Relaxed structures: Y2O2BrI

One point defect at a time was put into Y2O2BrI: Br vacancy; I-on-Br antisite. The perfect cell has 48 atoms. Its lattice was held, and the atoms relaxed.

A neutral Br vacancy in Y2O2BrI (P4mm), 48-atom cell, spin-polarized, relaxed in r2SCAN+D3(BJ):
{"group": "I4mm", "cell": {"a": 10.967, "c": 17.522}, "sites": [["Br", "2a", 0, 0, 0.5904], ["Br", "4b", 0, 0.5, 0.0901], ["Br", "8c", 0.2477, 0.2477, 0.0904], ["I", "8d", 0, 0.249, 0.262], ["I", "8d", 0, 0.2499, 0.7628], ["O", "8c", 0.1251, 0.1251, 0.4344], ["O", "8c", 0.1252, 0.1252, 0.9348], ["O", "16e", 0.1246, 0.3748, 0.4338], ["Y", "2a", 0, 0, 0.3714], ["Y", "2a", 0, 0, 0.8729], ["Y", "4b", 0, 0.5, 0.3708], ["Y", "8c", 0.25, 0.25, 0.8712], ["Y", "8d", 0, 0.2503, 0.4973], ["Y", "8d", 0, 0.2506, 0.9975]]}

A neutral Br vacancy in Y2O2BrI (P4mm), 48-atom cell, spin-polarized, relaxed in rVV10:
{"group": "I4mm", "cell": {"a": 11.077, "c": 17.515}, "sites": [["Br", "2a", 0, 0, 0.5926], ["Br", "4b", 0, 0.5, 0.0925], ["Br", "8c", 0.2481, 0.2481, 0.0928], ["I", "8d", 0, 0.2489, 0.2594], ["I", "8d", 0, 0.2498, 0.7606], ["O", "8c", 0.125, 0.125, 0.4342], ["O", "8c", 0.1252, 0.1252, 0.9354], ["O", "16e", 0.1246, 0.3748, 0.4337], ["Y", "2a", 0, 0, 0.3704], ["Y", "2a", 0, 0, 0.8728], ["Y", "4b", 0, 0.5, 0.3699], ["Y", "8c", 0.2499, 0.2499, 0.8706], ["Y", "8d", 0, 0.2501, 0.4981], ["Y", "8d", 0, 0.2512, 0.9985]]}

A neutral Br vacancy in Y2O2BrI (P4mm), 48-atom cell, spin-polarized, relaxed in r2SCAN+rVV10:
{"group": "I4mm", "cell": {"a": 10.967, "c": 17.473}, "sites": [["Br", "2a", 0, 0, 0.5906], ["Br", "4b", 0, 0.5, 0.0905], ["Br", "8c", 0.2483, 0.2483, 0.0907], ["I", "8d", 0, 0.2491, 0.2616], ["I", "8d", 0, 0.2498, 0.7625], ["O", "8c", 0.125, 0.125, 0.4342], ["O", "8c", 0.1252, 0.1252, 0.935], ["O", "16e", 0.1246, 0.3748, 0.4338], ["Y", "2a", 0, 0, 0.3711], ["Y", "2a", 0, 0, 0.8728], ["Y", "4b", 0, 0.5, 0.3706], ["Y", "8c", 0.25, 0.25, 0.8711], ["Y", "8d", 0, 0.2502, 0.4975], ["Y", "8d", 0, 0.2508, 0.9977]]}

A neutral I-on-Br antisite in Y2O2BrI (P4mm), 48-atom cell, relaxed in r2SCAN+D3(BJ):
{"group": "I4mm", "cell": {"a": 10.967, "c": 17.522}, "sites": [["Br", "2a", 0, 0, 0.5895], ["Br", "4b", 0, 0.5, 0.09], ["Br", "8c", 0.247, 0.247, 0.5898], ["I", "2a", 0, 0, 0.1023], ["I", "8d", 0, 0.2493, 0.7628], ["I", "8d", 0, 0.252, 0.263], ["O", "8c", 0.1249, 0.1249, 0.4333], ["O", "8c", 0.1251, 0.1251, 0.9346], ["O", "16e", 0.1248, 0.3748, 0.4338], ["Y", "2a", 0, 0, 0.3705], ["Y", "2a", 0, 0, 0.8717], ["Y", "4b", 0, 0.5, 0.3708], ["Y", "8c", 0.2498, 0.2498, 0.8711], ["Y", "8d", 0, 0.2493, 0.4971], ["Y", "8d", 0, 0.2516, 0.997]]}

A neutral I-on-Br antisite in Y2O2BrI (P4mm), 48-atom cell, relaxed in rVV10:
{"group": "I4mm", "cell": {"a": 11.077, "c": 17.515}, "sites": [["Br", "2a", 0, 0, 0.5919], ["Br", "4b", 0, 0.5, 0.0924], ["Br", "8c", 0.2471, 0.2471, 0.5922], ["I", "2a", 0, 0, 0.1039], ["I", "8d", 0, 0.2493, 0.7604], ["I", "8d", 0, 0.2523, 0.2608], ["O", "8c", 0.1249, 0.1249, 0.4333], ["O", "8c", 0.1251, 0.1251, 0.9345], ["O", "16e", 0.1248, 0.3748, 0.4338], ["Y", "2a", 0, 0, 0.3699], ["Y", "2a", 0, 0, 0.8709], ["Y", "4b", 0, 0.5, 0.3701], ["Y", "8c", 0.2498, 0.2498, 0.8703], ["Y", "8d", 0, 0.2494, 0.4979], ["Y", "8d", 0, 0.2516, 0.9977]]}

A neutral I-on-Br antisite in Y2O2BrI (P4mm), 48-atom cell, relaxed in r2SCAN+rVV10:
{"group": "I4mm", "cell": {"a": 10.967, "c": 17.473}, "sites": [["Br", "2a", 0, 0, 0.5898], ["Br", "4b", 0, 0.5, 0.0903], ["Br", "8c", 0.2471, 0.2471, 0.5902], ["I", "2a", 0, 0, 0.1025], ["I", "8d", 0, 0.2493, 0.7624], ["I", "8d", 0, 0.252, 0.2627], ["O", "8c", 0.1249, 0.1249, 0.4333], ["O", "8c", 0.1251, 0.1251, 0.9346], ["O", "16e", 0.1248, 0.3748, 0.4338], ["Y", "2a", 0, 0, 0.3704], ["Y", "2a", 0, 0, 0.8716], ["Y", "4b", 0, 0.5, 0.3707], ["Y", "8c", 0.2498, 0.2498, 0.871], ["Y", "8d", 0, 0.2493, 0.4973], ["Y", "8d", 0, 0.2516, 0.9972]]}
